Relaxed structures: InGa2N3

One point defect at a time was put into InGa2N3: N vacancy (next to 3 Ga and 1 In); Ga vacancy (site 1 of 2); In vacancy. The perfect cell has 36 atoms. Its lattice was held, and the atoms relaxed.

A neutral N vacancy (next to 3 Ga and 1 In) in InGa2N3 (P63mc), 36-atom cell, spin-polarized, relaxed in PBE (VASP):
{"group": "P31m", "cell": {"a": 5.777, "c": 16.403}, "sites": [["Ga", "1a", 0, 0, 0.3285], ["Ga", "1a", 0, 0, 0.6716], ["Ga", "2b", "1/3", "2/3", 0.3267], ["Ga", "2b", "1/3", "2/3", 0.6723], ["Ga", "3c", 0, 0.6538, 0.8311], ["Ga", "3c", 0, 0.672, 0.1687], ["In", "1a", 0, 0, 0.9822], ["In", "2b", "1/3", "2/3", 0.0032], ["In", "3c", 0, 0.6661, 0.4998], ["N", "1a", 0, 0, 0.209], ["N", "1a", 0, 0, 0.5533], ["N", "2b", "1/3", "2/3", 0.206], ["N", "2b", "1/3", "2/3", 0.5542], ["N", "2b", "1/3", "2/3", 0.8682], ["N", "3c", 0, 0.6657, 0.3658], ["N", "3c", 0, 0.6688, 0.7111], ["N", "3c", 0, 0.6793, 0.0497]]}

A neutral Ga vacancy (site 1 of 2) in InGa2N3 (P63mc), 36-atom cell, spin-polarized, relaxed in PBE (VASP):
{"group": "P31m", "cell": {"a": 5.777, "c": 16.403}, "sites": [["Ga", "1a", 0, 0, 0.1704], ["Ga", "2b", "1/3", "2/3", 0.1721], ["Ga", "2b", "1/3", "2/3", 0.8257], ["Ga", "3c", 0, 0.332, 0.3284], ["Ga", "3c", 0, 0.3372, 0.6702], ["In", "1a", 0, 0, 0.5003], ["In", "2b", "1/3", "2/3", 0.4986], ["In", "3c", 0, 0.3363, 0.9999], ["N", "1a", 0, 0, 0.0507], ["N", "1a", 0, 0, 0.3666], ["N", "1a", 0, 0, 0.6938], ["N", "2b", "1/3", "2/3", 0.055], ["N", "2b", "1/3", "2/3", 0.3653], ["N", "2b", "1/3", "2/3", 0.7065], ["N", "3c", 0, 0.3319, 0.2089], ["N", "3c", 0, 0.3352, 0.5512], ["N", "3c", 0, 0.4034, 0.8725]]}

A neutral In vacancy in InGa2N3 (P63mc), 36-atom cell, spin-polarized, relaxed in PBE (VASP):
{"group": "P31m", "cell": {"a": 5.777, "c": 16.403}, "sites": [["Ga", "1a", 0, 0, 0.1719], ["Ga", "1a", 0, 0, 0.8295], ["Ga", "2b", "1/3", "2/3", 0.1709], ["Ga", "2b", "1/3", "2/3", 0.8286], ["Ga", "3c", 0, 0.3293, 0.671], ["Ga", "3c", 0, 0.335, 0.3289], ["In", "2b", "1/3", "2/3", 0.4984], ["In", "3c", 0, 0.333, 0.0003], ["N", "1a", 0, 0, 0.0529], ["N", "1a", 0, 0, 0.3532], ["N", "1a", 0, 0, 0.7099], ["N", "2b", "1/3", "2/3", 0.0523], ["N", "2b", "1/3", "2/3", 0.3656], ["N", "2b", "1/3", "2/3", 0.7086], ["N", "3c", 0, 0.3337, 0.8664], ["N", "3c", 0, 0.3349, 0.2078], ["N", "3c", 0, 0.335, 0.5535]]}
